Li2ZnTiH8 (P-1)

The starting structure is that of LiAlH4 (P2_1/c), with Al replaced by equal parts of Zn and Ti in one ordered arrangement.

Method
The geometry is from PBEsol (VASP, 520 eV cutoff) under symmetry constraints. Single-point runs followed with the hybrid PBE0 (VASP). Values from the machine-learned potential PET-OMat-S follow a separate relaxation.

Computing times, on virtual CPUs of a shared server
Method | k-points | One run
PBEsol (VASP) | 4×3×4 | 3.6 min on 1 CPU
mBJ (VASP) | 4×3×4 | 24 min on 2 CPUs
PBE0 (VASP) | 2×2×2 | 11 min on 1 CPU
PET-OMat-S | n/a | under 1 s on 1 CPU
One run is the wall time to compute the 24-atom cell from scratch, at fixed geometry with those k-points, plus any analysis of its bands, orbitals and charges, which differs between methods.

Structure
data_Li2ZnTiH8
_symmetry_space_group_name_H-M 'P-1'
_symmetry_Int_Tables_number 2
_cell_length_a 5.303
_cell_length_b 5.722
_cell_length_c 7.24
_cell_angle_alpha 72.42
_cell_angle_beta 69.85
_cell_angle_gamma 81.29
loop_
_atom_site_label
_atom_site_fract_x
_atom_site_fract_y
_atom_site_fract_z
H1 0.2141 0.4976 0.5613
H2 0.9645 0.086 0.3819
H3 0.3675 0.1737 0.4722
H4 0.6495 0.7824 0.0063
H5 0.1554 0.5006 0.3094
H6 0.0626 0.1325 0.8059
H7 0.3156 0.8116 0.3007
H8 0.7569 0.3202 0.1014
Li1 0.5321 0.0383 0.2532
Li2 0.5406 0.5241 0.2706
Ti1 0.0149 0.2612 0.5515
Zn1 0.0409 0.1777 0.1067

Zn has 4 H at 1.58 to 1.81 Å.

Stability
At 0 K, PET-OMat-S finds it unstable, with imaginary vibration at the zone centre (down to 28i cm⁻¹).

Properties
Property | Method and value
Band gap (eV) | PBEsol gives 1.17, PBE0 gives 3.13
Formation energy (eV/atom) | PBEsol gives −0.213, PET-OMat-S gives −0.182
Volume per atom (Å³) | PBEsol gives 8.18, PET-OMat-S gives 9.63

In PBEsol the gap is nearly direct; the conduction edge is mainly Ti d.